Relaxed structures: Sc2Nb2AuAg

Films of Sc2Nb2AuAg with (010) faces were cut to different thicknesses. Each has the bulk's composition, and bare surfaces. Indices refer to the conventional cell of the ordered crystal (Cm). On the tetragonal axes of the simpler crystal in which Ag and Au aren't told apart, (010) is of the type {100}. The in-plane lattice was held at the bulk's, and all atoms relaxed.

The (010) surface of Sc2Nb2AuAg (Cm), 4.5 Å film, relaxed in PBE:
18
Lattice="6.0312 0 0 -3.0131 12.6882 0 0 0 16.0259" pbc="T T F"
Ag -1.51 6.593 6.384
Au 1.506 6.431 6.489
Sc -1.482 10.389 6.525
Sc 1.484 10.412 6.509
Nb 1.584 2.127 6.784
Nb 4.448 2.085 6.794
Sc 0.019 4.444 8.013
Sc 3.012 4.481 8.013
Nb 0.061 8.383 8.013
Nb 2.968 8.444 8.013
Au -0.013 12.495 8.013
Ag 3.027 12.561 8.013
Nb 1.584 2.127 9.241
Nb 4.448 2.085 9.231
Au 1.506 6.431 9.537
Sc -1.482 10.389 9.501
Sc 1.484 10.412 9.517
Ag -1.51 6.593 9.642

The (010) surface of Sc2Nb2AuAg (Cm), 6.1 Å film, relaxed in PBE:
24
Lattice="6.0312 0 0 -3.0131 12.6882 0 0 0 17.5389" pbc="T T F"
Nb 4.545 2.362 6.457
Ag 4.382 6.785 6.543
Sc 1.439 9.921 6.571
Nb 2.107 2.218 6.712
Au 1.413 6.693 6.739
Sc -1.534 10.063 6.656
Au 0.037 12.323 7.332
Ag -2.99 12.621 7.346
Sc 0.045 4.506 7.953
Sc 3.045 4.626 8.069
Nb -0.176 8.3 8.436
Nb 2.781 8.4 8.6
Nb 4.288 2.056 8.939
Nb 1.331 1.956 9.103
Sc 1.539 10.97 9.47
Sc -1.462 10.85 9.586
Au 1.544 5.979 10.207
Ag -1.483 6.277 10.193
Au 2.919 0.349 10.8
Nb 0.601 8.562 10.827
Sc -0.027 3.719 10.883
Ag 5.889 0.441 10.996
Sc 2.946 3.576 10.968
Nb 3.038 8.706 11.082

The (010) surface of Sc2Nb2AuAg (Cm), 7.6 Å film, relaxed in PBE:
30
Lattice="6.0312 0 0 -3.0131 12.6882 0 0 0 19.0518" pbc="T T F"
Sc 1.582 9.979 6.207
Sc -1.447 10.1 6.25
Ag -1.467 6.849 6.516
Au 1.525 6.872 6.593
Nb 4.44 2.026 7.104
Nb 1.79 1.936 7.204
Au 0.119 12.113 7.353
Ag 3.06 12.3 7.353
Sc 2.973 4.55 7.847
Sc -0.026 4.428 7.915
Nb 0.044 8.708 8.231
Nb 3.073 8.685 8.226
Nb 0.85 1.871 9.526
Nb 3.887 1.889 9.526
Au 1.487 6.339 9.526
Ag -1.492 6.421 9.526
Sc 1.592 11.006 9.526
Sc -1.426 11.082 9.526
Nb 0.044 8.708 10.821
Nb 3.073 8.685 10.826
Sc -0.026 4.428 11.137
Sc 2.973 4.55 11.205
Au 0.119 12.113 11.699
Ag 3.06 12.3 11.698
Nb 1.79 1.936 11.848
Nb 4.44 2.026 11.948
Ag -1.467 6.849 12.536
Au 1.525 6.872 12.459
Sc 1.582 9.979 12.845
Sc -1.447 10.1 12.802

The (010) surface of Sc2Nb2AuAg (Cm), 9.1 Å film, relaxed in PBE:
36
Lattice="6.0312 0 0 -3.0131 12.6882 0 0 0 20.5648" pbc="T T F"
Ag -1.418 6.867 6.465
Sc 1.454 9.975 6.486
Sc -1.52 10.086 6.523
Au 1.463 6.806 6.564
Nb 1.556 2.185 6.708
Nb 4.042 2.092 7.103
Au -0.036 12.25 7.51
Ag 2.993 12.594 7.7
Sc 2.936 4.648 7.761
Sc -0.033 4.403 7.854
Nb 3.055 8.429 8.288
Nb 0.067 8.431 8.481
Nb 1.709 2.035 9.217
Sc -1.425 10.68 9.536
Sc 1.559 10.726 9.477
Nb 4.61 2.099 9.592
Au 1.559 6.263 9.638
Ag -1.436 6.313 9.662
Au 0.052 12.608 10.927
Ag -2.943 12.657 10.903
Sc 0.081 4.335 11.029
Nb 3.103 8.443 10.973
Sc 3.065 4.381 11.088
Nb 0.202 8.379 11.348
Nb 1.574 2.087 12.084
Nb 4.562 2.085 12.276
Sc -1.54 10.747 12.711
Sc 1.429 10.993 12.804
Ag 4.5 6.25 12.865
Au 1.471 5.906 13.055
Nb 2.535 8.437 13.462
Nb 0.05 8.529 13.857
Au 2.97 0.462 14.001
Sc -0.013 3.742 14.042
Ag 0.088 0.523 14.1
Sc 2.961 3.63 14.079
